Tetragonal Hf2ZrSnS8 from first principles

Hf2ZrSnS8 was built from HfO2 (P42/nmc) by replacing 25% of the Hf by Zr in an ordered pattern, then replacing 33.3% of the Hf by Sn in an ordered pattern, then replacing O by S.

r2SCAN: meta-GGA DFT (our DFT code), gave the structure
HSE06@PBE: hybrid DFT (GPAW), at the r2SCAN geometry
PBE: plane-wave DFT (our DFT code), relaxed for itself

Computing times, on virtual CPUs of a shared Intel Xeon (Granite Rapids) server
Method | k-points | One run
r2SCAN (our DFT code) | 4×4×4 | 1.7 min on 1 CPU
r2SCAN (VASP) | 4×4×4 | not given
PBE (our DFT code) | 4×4×4 | 72 s on 1 CPU
mBJ (VASP) | 4×4×4 | not given
HSE06@PBE (GPAW) | 2×2×2 | not given
One run is the wall time to compute the 12-atom cell from scratch, at fixed geometry with those k-points, plus any analysis of its bands, orbitals and charges, which differs between methods.

A machine-learned potential finds that this structure, once disturbed, distorts and gains at least 59 meV per atom. The HSE06@PBE k-mesh misses a band edge, which was reached by a step of 0.24 eV along the r2SCAN bands. The formation energy's elemental references include the S8 molecule. In r2SCAN, the conduction edge lies off the points of symmetry and was only roughly located, which at times puts the electron mass 10% or more off.

The crystal is tetragonal (I-42m). Its primitive cell in POSCAR format:
Hf2ZrSnS8
1.0
-4.376 4.376 0
-4.376 -4.376 0
4.376 0 6.5302
S Zr Sn Hf
8 1 1 2
Direct
0.6153 0.1153 0.6965
0.0812 0.5812 0.6965
0.2127 0.11 0.8227
0.61 0.7127 0.8227
0.8847 0.9188 0.3035
0.4188 0.3847 0.3035
0.2873 0.7873 0.1773
0.89 0.39 0.1773
0.25 0.75 0.5
0.75 0.25 0.5
0 0 0
0.5 0.5 0

At 0 K, PBE finds it unstable against strain.

Property | r2SCAN | HSE06@PBE | PBE
Band gap (eV) | 1.31 | 1.94 | 0.95
Formation energy (eV/atom) | −1.313 | n/a | −1.098
Volume per atom (Å³) | 20.84 | n/a | 21.02
Harmonic-mean electron mass (m_e) | 0.599 | n/a | 0.625
Harmonic-mean hole mass (m_e) | 0.66 | n/a | 0.60
Highest TO phonon at Γ (cm⁻¹) | n/a | n/a | 382

In r2SCAN the gap is indirect; the valence edge is mainly S p; the conduction edge is mainly Hf d and Zr d.